Relaxed structures: Nb2Mo2S3Se5

In Nb2Mo2S3Se5, one Se atom in 15 (site 1 of 5) was replaced by P or As. All runs used one cell of 36 atoms, in which the atoms and the lattice relaxed.

P substituting for Se (site 1 of 5) in Nb2Mo2S3Se5 (Cm), 1 in 15, relaxed in r2SCAN+D3(BJ):
36
Lattice="7.8946 -5.0025 -0.3809 -7.8946 -5.0025 0.3809 -1.2535 -5.0025 -9.0583" pbc="T T T"
Nb 5.405 -10.005 -7.814
Se -0.488 -13.341 -7.352
Nb -2.495 -11.698 -7.444
Nb -2.495 -8.312 -7.444
Se -0.488 -6.67 -7.352
Se -0.509 -10.005 -7.346
Se 2.953 -10.005 -7.211
Se 2.953 -6.678 -7.194
Se -4.942 -8.33 -6.813
Mo 3.83 -8.347 -5.497
Mo -4.099 -10.005 -5.076
Mo -4.064 -6.661 -5.116
Se -2.167 -11.667 -4.914
Se -2.167 -8.343 -4.914
Se -2.145 -5.003 -4.917
S 1.538 -8.337 -4.787
S 1.487 -5.003 -4.8
S -6.357 -6.67 -4.407
Mo 2.215 -10.005 -3.188
Mo 2.217 -6.642 -3.192
P 3.996 -5.003 -3.062
Se 4.118 -8.324 -2.992
Mo -5.678 -8.365 -2.811
S -0.124 -10.005 -2.55
Se -3.776 -6.683 -2.611
S -0.13 -6.671 -2.534
S -0.13 -3.334 -2.534
Nb 0.566 -8.346 -0.902
Nb 0.567 -5.003 -0.913
Nb 0.566 -1.66 -0.902
Se 2.517 -6.662 -0.668
Se 2.517 -3.343 -0.668
Se -5.373 -5.003 -0.289
S -1.786 -8.351 -0.151
S -1.786 -1.654 -0.151
S -1.79 -5.003 -0.122

P substituting for Se (site 1 of 5) in Nb2Mo2S3Se5 (Cm), 1 in 15, relaxed in rVV10:
36
Lattice="7.9809 -5.0767 -0.4107 -7.9809 -5.0767 0.4107 -1.2381 -5.0767 -9.1648" pbc="T T T"
Nb 5.5 -10.153 -7.945
Nb -2.487 -11.874 -7.546
Nb -2.487 -8.432 -7.546
Se -0.45 -13.538 -7.423
Se -0.474 -10.153 -7.419
Se -0.45 -6.768 -7.423
Se 3.003 -10.153 -7.324
Se 3.004 -6.776 -7.306
Se -4.977 -8.454 -6.895
Mo 3.886 -8.472 -5.574
Mo -4.095 -6.758 -5.164
Mo -4.134 -10.153 -5.116
Se -2.164 -11.839 -4.962
Se -2.164 -8.468 -4.962
Se -2.14 -5.077 -4.965
S 1.561 -8.46 -4.857
S 1.505 -5.077 -4.873
S -6.42 -6.77 -4.446
Mo 2.243 -10.153 -3.236
Mo 2.248 -6.736 -3.242
Mo 2.248 -3.418 -3.242
P 4.059 -5.077 -3.099
Se 4.184 -8.447 -3.027
S -0.129 -10.153 -2.583
Se -3.797 -6.783 -2.616
S -0.133 -6.771 -2.567
S -0.133 -3.382 -2.567
Nb 0.563 -8.469 -0.911
Nb 0.567 -5.077 -0.925
Nb 0.563 -1.684 -0.911
Se 2.552 -6.761 -0.675
Se 2.552 -3.392 -0.675
Se -5.425 -5.077 -0.266
S -1.821 -8.477 -0.152
S -1.821 -1.676 -0.152
S -1.821 -5.077 -0.121

P substituting for Se (site 1 of 5) in Nb2Mo2S3Se5 (Cm), 1 in 15, relaxed in r2SCAN+rVV10:
36
Lattice="7.9314 -5.0128 -0.3681 -7.9314 -5.0128 0.3681 -1.2751 -5.0128 -9.081" pbc="T T T"
Nb 5.418 -10.026 -7.82
Nb -2.52 -11.722 -7.466
Nb -2.52 -8.329 -7.466
Se -0.51 -13.367 -7.372
Se -0.531 -10.026 -7.365
Se -0.51 -6.684 -7.372
Se 2.96 -10.026 -7.22
Se 2.961 -6.692 -7.203
Se -4.971 -8.346 -6.834
Mo 3.841 -8.365 -5.505
Mo -4.124 -10.026 -5.095
Mo -4.09 -6.674 -5.137
Se -2.192 -11.692 -4.933
Se -2.192 -8.359 -4.933
Se -2.169 -5.013 -4.933
S 1.546 -8.354 -4.793
S 1.495 -5.013 -4.805
S -6.386 -6.684 -4.425
Mo 2.221 -10.026 -3.192
Mo 2.22 -6.657 -3.193
P 3.996 -5.013 -3.071
Se 4.125 -8.342 -2.997
Mo -5.711 -8.381 -2.825
S -0.12 -10.026 -2.552
Se -3.806 -6.696 -2.629
S -0.129 -6.683 -2.535
S -0.129 -3.343 -2.535
Nb 0.567 -8.359 -0.904
Nb 0.57 -5.013 -0.911
Nb 0.567 -1.667 -0.904
Se 2.521 -6.676 -0.665
Se 2.521 -3.349 -0.665
Se -5.407 -5.013 -0.304
S -1.79 -8.37 -0.15
S -1.79 -1.655 -0.15
S -1.793 -5.013 -0.121

As substituting for Se (site 1 of 5) in Nb2Mo2S3Se5 (Cm), 1 in 15, relaxed in r2SCAN+D3(BJ):
36
Lattice="7.89 -5.0074 -0.3856 -7.89 -5.0074 0.3856 -1.2478 -5.0074 -9.065" pbc="T T T"
Nb 5.404 -10.015 -7.827
Nb -2.49 -11.702 -7.453
Nb -2.49 -8.328 -7.453
Se -0.485 -13.354 -7.358
Se -0.502 -10.015 -7.36
Se -0.485 -6.676 -7.358
Se 2.951 -10.015 -7.221
Se 2.952 -6.683 -7.209
Se -4.938 -8.339 -6.824
Mo 3.824 -8.354 -5.507
Mo -4.089 -10.015 -5.101
Mo -4.066 -6.668 -5.121
Se -2.166 -11.679 -4.921
Se -2.166 -8.351 -4.921
Se -2.148 -5.007 -4.922
S 1.532 -8.346 -4.795
S 1.517 -5.007 -4.786
S -6.358 -6.676 -4.41
Mo 2.207 -10.015 -3.195
Mo 2.205 -6.665 -3.194
Se 4.11 -8.336 -3.001
As 4.137 -5.007 -2.971
Mo -5.686 -8.357 -2.808
Se -3.78 -6.686 -2.615
S -0.13 -10.015 -2.547
S -0.137 -6.682 -2.54
S -0.137 -3.333 -2.54
Nb 0.559 -8.349 -0.906
Nb 0.563 -5.007 -0.921
Nb 0.559 -1.666 -0.906
Se 2.511 -6.67 -0.673
Se 2.511 -3.344 -0.673
Se -5.378 -5.007 -0.29
S -1.789 -8.359 -0.145
S -1.79 -5.007 -0.126
S -1.789 -1.656 -0.145

As substituting for Se (site 1 of 5) in Nb2Mo2S3Se5 (Cm), 1 in 15, relaxed in r2SCAN+rVV10:
36
Lattice="7.9237 -5.0174 -0.3745 -7.9237 -5.0174 0.3745 -1.2668 -5.0174 -9.0856" pbc="T T T"
Nb 5.418 -10.035 -7.836
Nb -2.512 -11.728 -7.474
Nb -2.512 -8.342 -7.474
Se -0.503 -13.38 -7.374
Se -0.521 -10.035 -7.378
Se -0.503 -6.69 -7.374
Se 2.96 -10.035 -7.231
Se 2.961 -6.696 -7.218
Se -4.963 -8.356 -6.844
Mo 3.834 -8.372 -5.516
Mo -4.115 -10.035 -5.118
Mo -4.09 -6.681 -5.142
Se -2.191 -11.701 -4.937
Se -2.191 -8.368 -4.937
Se -2.172 -5.017 -4.938
S 1.54 -8.363 -4.8
S 1.522 -5.017 -4.791
S -6.384 -6.69 -4.425
Mo 2.211 -10.035 -3.197
Mo 2.207 -6.677 -3.196
Se 4.116 -8.352 -3.006
As 4.142 -5.017 -2.975
Mo -5.717 -8.375 -2.821
Se -3.808 -6.7 -2.631
S -0.129 -10.035 -2.549
S -0.137 -6.695 -2.54
S -0.137 -3.34 -2.54
Nb 0.562 -8.365 -0.907
Nb 0.567 -5.017 -0.923
Nb 0.562 -1.67 -0.907
Se 2.515 -6.684 -0.672
Se 2.515 -3.351 -0.672
Se -5.408 -5.017 -0.302
S -1.792 -8.376 -0.145
S -1.792 -5.017 -0.124
S -1.792 -1.659 -0.145
